Nb2MoAl (Pm-3m)

Nb2MoAl was modelled from Nb2MoRu (Fm-3m) by replacing Ru by Al, then rearranging the Mo and Al atoms into a pattern of space group Pm-3m.

Method
Our DFT code relaxed the cell in r2SCAN, with our DFT code's soft PAW datasets, plane waves to 500 eV, Gaussian smearing of 0.1 eV. That geometry also served for the hybrid HSE06 (our DFT code). A copy was also relaxed with PBEsol (VASP).

Computing times, on virtual CPUs of a shared AMD EPYC server
Method | k-points | One run
r2SCAN (our DFT code) | 5×5×5 | 38 s on 1 CPU
r2SCAN (VASP) | 5×5×5 | not given
PBEsol (VASP) | 5×5×5 | not given
MS1 (VASP) | 5×5×5 | not given
HSE06 (our DFT code) | 5×5×5 | 63 s on 8 CPUs
One run is the wall time to compute the 16-atom cell from scratch, at fixed geometry with those k-points, plus any analysis of its bands, orbitals and charges, which differs between methods.

HSE06 tends to make a metal's bands too wide and its moments too large, so a GGA is often nearer to measurement. The density of states is a broadened average over interpolated bands, and can be 20% or more from the value at the Fermi level itself.

Structure
The crystal is cubic (Pm-3m). Its primitive cell in POSCAR format:
Nb2MoAl
1.0
0 6.4659 0
0 0 6.4659
6.4659 0 0
Nb Mo Al
8 4 4
Direct
0.2425 0.2425 0.2575
0.2425 0.7575 0.7425
0.7575 0.2425 0.7425
0.7575 0.7575 0.2575
0.7575 0.7575 0.7425
0.7575 0.2425 0.2575
0.2425 0.7575 0.2575
0.2425 0.2425 0.7425
0 0 0
0 0.5 0.5
0.5 0 0.5
0 0 0.5
0.5 0.5 0
0.5 0.5 0.5
0.5 0 0
0 0.5 0

Properties
Formation energy (eV/atom): r2SCAN gives −0.172, PBEsol gives −0.129
Volume per atom (Å³): r2SCAN gives 16.90, PBEsol gives 16.52
Density of states within 0.4 eV of E_F (states/eV per atom): r2SCAN gives 0.73, HSE06 gives 0.58, PBEsol gives 0.78

It has no band gap in r2SCAN, and the states at the Fermi level are mainly Nb d. It has none in HSE06 either.

Stability
At 0 K, the machine-learned potential PET-MAD-S 1.6 finds no imaginary vibration at the zone centre. In r2SCAN another ordering, of space group P4/mmm, lies 24 meV/atom lower.